Monoclinic Sr2AgAuBi2 from first principles

This crystal was modelled from SrAuBi (P63mc) by replacing 50% of the Au by Ag in an ordered pattern.

The geometry is from r2SCAN (our DFT code, 500 eV cutoff) under symmetry constraints. Single-point runs followed with vdW-DF-cx (VASP). Values from PBEsol (our DFT code) and the machine-learned potential PET-MAD-S 1.6 follow a separate relaxation.

Computing times, on virtual CPUs of a shared AMD EPYC server
Method | k-points | One run
r2SCAN (our DFT code) | 7×7×7 | 2.5 min on 4 CPUs
r2SCAN (VASP) | 7×7×7 | not given
PBEsol (our DFT code) | 7×7×7 | 3.5 min on 2 CPUs
vdW-DF-cx (VASP) | 7×7×7 | not given
TASK (VASP) | 7×7×7 | not given
r2SCAN+D4 (VASP) | 7×7×7 | not given
HSE06 (our DFT code) | 7×7×7 | 2.7 min on 16 CPUs
PET-MAD-S 1.6 | n/a | under 1 s on 1 CPU
One run is the wall time to compute the 12-atom cell from scratch, at fixed geometry with those k-points, plus any analysis of its bands, orbitals and charges, which differs between methods.

The density of states is a broadened average over interpolated bands, and can be 20% or more from the value at the Fermi level itself.

The crystal is monoclinic (Cm). Its primitive cell in POSCAR format:
Sr2AgAuBi2
1.0
-4.8781 0 0
0 8.4369 -0.0134
2.439 -4.206 -8.7407
Sr Au Ag Bi
4 2 2 4
Direct
0.0037 0.0161 0.0075
0.4993 0.4868 0.9985
0.7519 0.7483 0.5038
0.2515 0.2551 0.5029
0.8806 0.2139 0.7612
0.633 0.2982 0.2659
0.3921 0.7234 0.7842
0.1357 0.806 0.2714
0.6178 0.9493 0.2355
0.1262 0.4625 0.2523
0.3697 0.034 0.7393
0.8743 0.542 0.7486

Method | Formation energy (eV/atom) | Volume per atom (Å³) | Bulk modulus (GPa) | Density of states within 0.4 eV of E_F (states/eV per atom)
r2SCAN | −0.782 | 30.00 | n/a | 0.06
PBEsol | −0.684 | 28.32 | n/a | 0.10
PET-MAD-S 1.6 | −0.784 | 30.04 | 40 | n/a
vdW-DF-cx | n/a | n/a | n/a | 0.10

It has no band gap in r2SCAN. It has none in HSE06 either.

At 0 K, PET-MAD-S 1.6 finds no imaginary vibration in a supercell of 48 atoms. Its r2SCAN energy of mixing from SrAuBi and SrAgBi in the P63mc structure is +3 meV/atom.